Crystal record: Pb3MgS4 (Pmm2)

This crystal was derived from Pb3HgS4 (Pmm2; itself made from PbS by substitution) by replacing Hg by Mg.

How was it computed?
r2SCAN: meta-GGA DFT (VASP), gave the structure
HSE06: hybrid DFT (VASP), at the r2SCAN geometry
PBEsol: plane-wave DFT (VASP), relaxed for itself
PET-OMat-S: machine-learned potential, relaxed for itself

Computing times, on virtual CPUs of a shared Intel Xeon server
Method | k-points | One run
r2SCAN (VASP) | 6×2×6 | not given
r2SCAN (GPAW) | 6×2×6 | 2.6 min on 8 CPUs
PBEsol (VASP) | 6×2×6 | not given
MS0 (VASP) | 6×2×6 | not given
mBJ (VASP) | 6×2×6 | not given
HSE06 (VASP) | 4×1×4 | not given
HSEsol (VASP) | 4×1×4 | not given
PET-OMat-S | n/a | under 1 s on 1 CPU
One run is the wall time to compute the 8-atom cell from scratch, at fixed geometry with those k-points, plus any analysis of its bands, orbitals and charges, which differs between methods.

Spin-orbit coupling is left out of the properties listed below, though the crystal holds Pb. The formation energy's elemental references include the S8 molecule.

Where are the atoms?
The crystal is orthorhombic (Pmm2). Its primitive cell in POSCAR format:
Pb3MgS4
1.0
4.1565 0 0
0 11.5443 0
0 0 4.2279
S Mg Pb
4 1 3
Direct
0.5 0 0.8181
0 0.2223 0.2569
0.5 0.5 0.7896
0 0.7777 0.2569
0 0 0.1578
0.5 0.2386 0.7386
0 0.5 0.2436
0.5 0.7614 0.7386

Mg has 4 S at 2.53 to 2.60 Å; Pb has 6 S at 2.78 to 3.21 Å.

What does the calculation predict?
Band gap (eV): r2SCAN gives 0.79, HSE06 gives 1.02, PBEsol gives 0.23
Formation energy (eV/atom): r2SCAN gives −0.854, PBEsol gives −0.714, PET-OMat-S gives −0.705
Volume per atom (Å³): r2SCAN gives 25.36, PBEsol gives 24.35, PET-OMat-S gives 25.76
Bulk modulus (GPa): PET-OMat-S gives 39
Harmonic-mean electron mass (m_e): r2SCAN gives 0.212
Harmonic-mean hole mass (m_e): r2SCAN gives 0.19

In r2SCAN the gap is direct; the valence edge is mainly S p and Pb s; the conduction edge is mainly Pb p and S s.

What is known of its stability?
At 0 K, PET-OMat-S finds it unstable, with imaginary vibration in a supercell of 32 atoms (down to 28i cm⁻¹).